Crystal record: Ca4SeS3O12 (Pm)

This crystal was derived from CaSeO3 (Pnma) by replacing 75% of the Se by S in an ordered pattern.

PBE: plane-wave DFT (VASP), gave the structure
HSE06@PBE: hybrid DFT (GPAW), at the PBE geometry
MACE-MPA-0: machine-learned potential, relaxed for itself

Computing times, on virtual CPUs of a shared server
Method | k-points | One run
PBE (VASP) | 3×2×4 | not given
r2SCAN (VASP) | 3×2×4 | not given
HSE06@PBE (GPAW) | 2×1×2 | 2.4 min on 4 CPUs
MACE-MPA-0 | n/a | under 1 s on 1 CPU
One run is the wall time to compute the 20-atom cell from scratch, at fixed geometry with those k-points, plus any analysis of its bands, orbitals and charges, which differs between methods.

The formation energy's elemental references include the S8 molecule.

Property | PBE | HSE06@PBE | MACE-MPA-0
Band gap (eV) | 4.01 | 5.50 | n/a
Formation energy (eV/atom) | −2.068 | n/a | −2.219
Volume per atom (Å³) | 14.52 | n/a | 14.46
Bulk modulus (GPa) | n/a | n/a | 62

In PBE the gap is indirect; the valence edge is mainly O p and S p; the conduction edge is mainly O p, Ca d and Se p.

At 0 K, MACE-MPA-0 finds no imaginary vibration in a supercell of 80 atoms. Its PBE energy of mixing from CaSeO3 and CaSO3 in the Pnma structure is +4 meV/atom.

data_Ca4SeS3O12
_symmetry_space_group_name_H-M 'Pm'
_symmetry_Int_Tables_number 6
_cell_length_a 5.144
_cell_length_b 8.434
_cell_length_c 6.696
_cell_angle_alpha 90
_cell_angle_beta 90.4
_cell_angle_gamma 90
loop_
_atom_site_label
_atom_site_fract_x
_atom_site_fract_y
_atom_site_fract_z
O1 0.7799 0 0.4214
O2 0.8904 0.353 0.1833
O3 0.6157 0.3533 0.6706
O4 0.685 0 0.9251
O5 0.2799 0.5 0.0758
O6 0.3859 0.147 0.3148
O7 0.1196 0.1615 0.8267
O8 0.2203 0.5 0.5743
Ca1 0.0046 0.25 0.5048
Ca2 0.5042 0.2572 0.9947
S1 0.9785 0.5 0.0611
S2 0.5208 0.5 0.5496
S3 0.4775 0 0.4368
Se1 0.0173 0 0.9662